Relaxed structures: Al3BAs4

Films of Al3BAs4 with (11-20) faces were cut to different thicknesses. Each has the bulk's composition, and bare surfaces. Indices refer to the conventional cell of the ordered crystal (R3m). On the cubic axes of the simpler crystal in which B and Al aren't told apart, (11-20) is of the type {110}. The in-plane lattice was held at the bulk's, and all atoms relaxed.

Al3BAs4 (R3m), relaxed in LDA (VASP):
{"group": "R3m", "cell": {"a": 3.835, "c": 38.134}, "sites": [["Al", "3a", 0, 0, 0.0002], ["Al", "3a", 0, 0, 0.2461], ["Al", "3a", 0, 0, 0.7542], ["As", "3a", 0, 0, 0.0639], ["As", "3a", 0, 0, 0.3098], ["As", "3a", 0, 0, 0.5557], ["As", "3a", 0, 0, 0.8185], ["B", "3a", 0, 0, 0.5017]]}

The (11-20) surface of Al3BAs4 (R3m), 3.8 Å film, relaxed in LDA (VASP):
16
Lattice="12.9028 0.0001 0 -1.14 6.5441 0 0 0 14.9177" pbc="T T F"
As 10.989 5.088 6.143
As 8.465 0.403 6.224
As 1.676 3.248 6.175
As 5.48 1.854 6.927
B 6.695 0.25 7.187
Al -0.517 3.425 7.227
Al 8.784 5.266 7.166
Al 3.108 1.736 7.402
Al 2.538 5.008 7.515
Al 0.053 0.153 7.69
B 6.125 3.522 7.73
Al 9.354 1.994 7.752
As 4.91 5.126 7.991
As 7.895 3.675 8.694
As 1.106 6.52 8.743
As 11.559 1.816 8.774

The (11-20) surface of Al3BAs4 (R3m), 5.8 Å film, relaxed in LDA (VASP):
24
Lattice="12.9028 0.0001 0 -1.14 6.5441 0 0 0 16.8354" pbc="T T F"
As 1.842 3.736 6.147
As 11.117 5.419 6.133
As 8.435 0.381 6.222
Al -0.506 3.501 6.807
Al 8.811 5.168 6.792
Al 2.971 1.807 6.932
As 5.464 1.824 7.161
B 6.869 0.257 7.539
As 2.189 0.078 8.418
Al 9.068 1.278 8.418
As 11.541 1.915 8.418
B 6.055 3.407 8.418
As 8.081 3.529 8.418
Al 2.458 4.588 8.418
As 4.885 5.097 8.418
Al 11.519 6.27 8.418
B 6.869 0.257 9.296
As 5.464 1.824 9.675
Al 2.971 1.807 9.904
Al -0.506 3.501 10.028
Al 8.811 5.168 10.043
As 8.435 0.381 10.613
As 1.842 3.736 10.689
As 11.117 5.419 10.703

The (11-20) surface of Al3BAs4 (R3m), 7.7 Å film, relaxed in LDA (VASP):
32
Lattice="12.9028 0.0001 0 -1.14 6.5441 0 0 0 18.753" pbc="T T F"
As 1.922 3.714 6.088
As 11.074 5.356 6.112
As 8.37 0.377 6.181
As 5.61 1.994 6.843
Al -0.401 3.538 6.818
Al 8.76 5.144 6.859
Al 3.176 1.888 7.044
B 6.64 0.201 7.213
Al 9.182 1.507 8.195
Al 2.463 4.759 8.237
Al 11.623 6.351 8.273
As 11.593 1.932 8.372
As 2.277 0.226 8.505
B 5.94 3.259 8.539
As 7.985 3.58 8.513
As 4.911 5.257 8.487
As 8.555 0.308 10.24
As 1.707 3.498 10.248
B 5.37 6.531 10.214
As 5.481 1.985 10.266
As 11.023 5.204 10.382
Al 3.033 1.487 10.516
Al 12.193 3.079 10.48
Al 8.612 4.779 10.559
B 6.07 3.473 11.54
Al 2.606 5.16 11.709
Al 0.169 0.266 11.935
Al 9.33 1.872 11.894
As 5.04 5.266 11.91
As 11.644 2.084 12.641
As 7.8 3.649 12.572
As 2.492 0.441 12.665

The (11-20) surface of Al3BAs4 (R3m), 9.6 Å film, relaxed in LDA (VASP):
40
Lattice="12.9028 0.0001 0 -1.14 6.5441 0 0 0 20.6707" pbc="T T F"
As 1.94 3.78 6.124
As 11.066 5.377 6.075
As 8.348 0.398 6.218
Al -0.404 3.568 6.773
Al 8.753 5.153 6.807
As 5.628 2.007 6.884
Al 3.201 1.928 6.991
B 6.65 0.217 7.296
Al 11.646 6.377 8.232
Al 9.152 1.503 8.27
As 11.584 1.933 8.299
Al 2.488 4.784 8.303
As 2.283 0.243 8.379
As 7.965 3.583 8.427
B 5.935 3.248 8.606
As 4.924 5.269 8.598
As 8.558 0.339 10.335
Al 3.048 1.511 10.335
As 5.504 2.067 10.335
Al 12.265 3.123 10.335
As 1.795 3.584 10.335
Al 8.731 4.839 10.335
As 11.107 5.256 10.335
B 5.363 6.519 10.335
B 5.935 3.248 12.064
As 4.924 5.269 12.073
As 7.965 3.583 12.244
As 2.283 0.243 12.292
Al 9.152 1.503 12.4
As 11.584 1.933 12.371
Al 2.488 4.784 12.368
Al 11.646 6.377 12.438
B 6.65 0.217 13.374
Al 3.201 1.928 13.68
As 5.628 2.007 13.787
Al -0.404 3.568 13.897
Al 8.753 5.153 13.863
As 8.348 0.398 14.453
As 1.94 3.78 14.547
As 11.066 5.377 14.596
